Relaxed structures: CuGaSSe

Biaxial strain was applied to CuGaSSe in the (001) plane. Positive strain is tensile. Indices refer to the conventional cell of the ordered crystal (Cc). On the tetragonal axes of the simpler crystal in which Cu and Ga aren't told apart, (001) is of the type {001}. The atoms and the rest of the lattice relaxed, so that the only stress is the imposed one.

CuGaSSe (Cc), -0.75% biaxial strain in the (001) plane, relaxed in PBE:
{"group": "Cc", "cell": {"a": 7.748, "b": 7.751, "c": 6.717, "beta": 124.84}, "sites": [["Cu", "4a", 0.3867, 0.3594, 0.5005], ["Ga", "4a", 0.366, 0.1194, 0.9997], ["S", "4a", 0.2461, 0.125, 0.2496], ["Se", "4a", 0.2512, 0.3799, 0.7502]]}

CuGaSSe (Cc), +0.75% biaxial strain in the (001) plane, relaxed in PBE:
{"group": "Cc", "cell": {"a": 7.865, "b": 7.868, "c": 6.674, "beta": 125.71}, "sites": [["Cu", "4a", 0.3866, 0.3592, 0.5006], ["Ga", "4a", 0.3662, 0.1196, 0.9997], ["S", "4a", 0.2465, 0.1245, 0.2495], ["Se", "4a", 0.2507, 0.3794, 0.7503]]}

CuGaSSe (Cc), +1.5% biaxial strain in the (001) plane, relaxed in PBE:
{"group": "Cc", "cell": {"a": 7.924, "b": 7.926, "c": 6.653, "beta": 126.15}, "sites": [["Cu", "4a", 0.1134, 0.3591, 0.4994], ["Ga", "4a", 0.1337, 0.1197, 0.0004], ["S", "4a", 0.2533, 0.1242, 0.7506], ["Se", "4a", 0.2496, 0.3791, 0.2497]]}

CuGaSSe (Cc), +1.5% biaxial strain in the (001) plane, other dimensions held, relaxed in PBE:
{"group": "Cc", "cell": {"a": 7.924, "b": 7.926, "c": 6.729, "beta": 125.68}, "sites": [["Cu", "4a", 0.1132, 0.3593, 0.4993], ["Ga", "4a", 0.1338, 0.1195, 0.0004], ["S", "4a", 0.2532, 0.1244, 0.7505], ["Se", "4a", 0.2497, 0.3789, 0.2498]]}
